Crystal record: Ag2SnSiTe4 (Ama2)

Ag2SnSiTe4 was modelled from Ag2SnSiTe4 (Fmm2) by rearranging the Si and Ag atoms into a pattern of space group Ama2.

How was it computed?
The geometry is from PBEsol (our DFT code, 420 eV cutoff) under symmetry constraints. Values from the machine-learned potential PET-MAD-S 1.6 follow a separate relaxation.

Computing times, on virtual CPUs of a shared AMD EPYC server
Method | k-points | One run
PBEsol (our DFT code) | 4×4×4 | 2.1 min on 1 CPU
r2SCAN (VASP) | 4×4×4 | not given
HSE06 (our DFT code) | 4×4×4 | 94 s on 12 CPUs
PET-MAD-S 1.6 | n/a | under 1 s on 1 CPU
One run is the wall time to compute the 16-atom cell from scratch, at fixed geometry with those k-points, plus any analysis of its bands, orbitals and charges, which differs between methods.

An atom moved by 1.0 Å as the cell relaxed, so its bonds may not be those that it was built with. The cell's proportions changed by 57% as it relaxed. The density of states is a broadened average over interpolated bands, and can be 20% or more from the value at the Fermi level itself.

What does the calculation predict?
Formation energy (eV/atom): PBEsol gives 0.043, PET-MAD-S 1.6 gives −0.035
Volume per atom (Å³): PBEsol gives 32.19, PET-MAD-S 1.6 gives 33.72
Density of states within 0.4 eV of E_F (states/eV per atom): PBEsol gives 0.21

It has no band gap in PBEsol.

What is known of its stability?
At 0 K, PET-MAD-S 1.6 finds almost no stiffness against one strain. In PBEsol another ordering, of space group Fmm2, lies 80 meV/atom lower.

Where are the atoms?
The crystal is orthorhombic, Ama2 (No. 40), with a = 8.528 Å, b = 8.213 Å, c = 14.708 Å. Its sites are Ag 4b (3/4, 0.175, 0.4640), 4a (0, 0, 0.7195); Si 4a (0, 0, 0.2705); Sn 4b (1/4, 0.314, 0.4929); Te 4b (1/4, 0.029, 0.6035), 4b (1/4, 0.042, 0.1707), 8c (0.005, 0.237, 0.8577).